Relaxed structures: Na2YAsO4

In Na2YAsO4, every Na atom was replaced by Li, K or Ag. Each began in the structure of Na2YAsO4, and the atoms and the lattice relaxed within its symmetry.

Li2YAsO4 (P2/m), unstable to distortion according to a learned potential, relaxed in PBEsol (VASP):
{"group": "P2/m", "cell": {"a": 5.293, "b": 3.244, "c": 5.562, "beta": 110.0}, "sites": [["As", "1g", 0.5, 0, 0.5], ["Li", "1a", 0, 0, 0], ["Li", "1f", 0, 0.5, 0.5], ["O", "2m", 0.2625, 0, 0.7466], ["O", "2n", 0.2555, 0.5, 0.2594], ["Y", "1e", 0.5, 0.5, 0]]}

K2YAsO4 (P2/m), unstable to distortion according to a learned potential, relaxed in PBEsol (VASP):
{"group": "P2/m", "cell": {"a": 5.787, "b": 3.37, "c": 6.407, "beta": 107.55}, "sites": [["As", "1g", 0.5, 0, 0.5], ["K", "1a", 0, 0, 0], ["K", "1e", 0.5, 0.5, 0], ["O", "2m", 0.2358, 0, 0.6864], ["O", "2n", 0.2741, 0.5, 0.3107], ["Y", "1f", 0, 0.5, 0.5]]}

Ag2YAsO4 (P2/m), unstable to distortion according to a learned potential, relaxed in PBEsol (VASP):
{"group": "P2/m", "cell": {"a": 5.767, "b": 3.314, "c": 6.177, "beta": 114.8}, "sites": [["Ag", "1a", 0, 0, 0], ["Ag", "1e", 0.5, 0.5, 0], ["As", "1g", 0.5, 0, 0.5], ["O", "2m", 0.2712, 0, 0.6924], ["O", "2n", 0.2494, 0.5, 0.2962], ["Y", "1f", 0, 0.5, 0.5]]}

Ag2YAsO4 (P2/m), held on the lattice of Na2YAsO4, relaxed in r2SCAN (VASP):
{"group": "P2/m", "cell": {"a": 5.693, "b": 3.318, "c": 5.775, "beta": 109.08}, "sites": [["Ag", "1a", 0, 0, 0], ["Ag", "1e", 0.5, 0.5, 0], ["As", "1g", 0.5, 0, 0.5], ["O", "2m", 0.2477, 0, 0.6964], ["O", "2n", 0.2733, 0.5, 0.2924], ["Y", "1f", 0, 0.5, 0.5]]}

Ag2YAsO4 (P2/m), held on the lattice of Na2YAsO4, relaxed in PBEsol (VASP):
{"group": "P2/m", "cell": {"a": 5.681, "b": 3.306, "c": 5.796, "beta": 108.98}, "sites": [["Ag", "1a", 0, 0, 0], ["Ag", "1e", 0.5, 0.5, 0], ["As", "1g", 0.5, 0, 0.5], ["O", "2m", 0.2477, 0, 0.6956], ["O", "2n", 0.2735, 0.5, 0.2925], ["Y", "1f", 0, 0.5, 0.5]]}
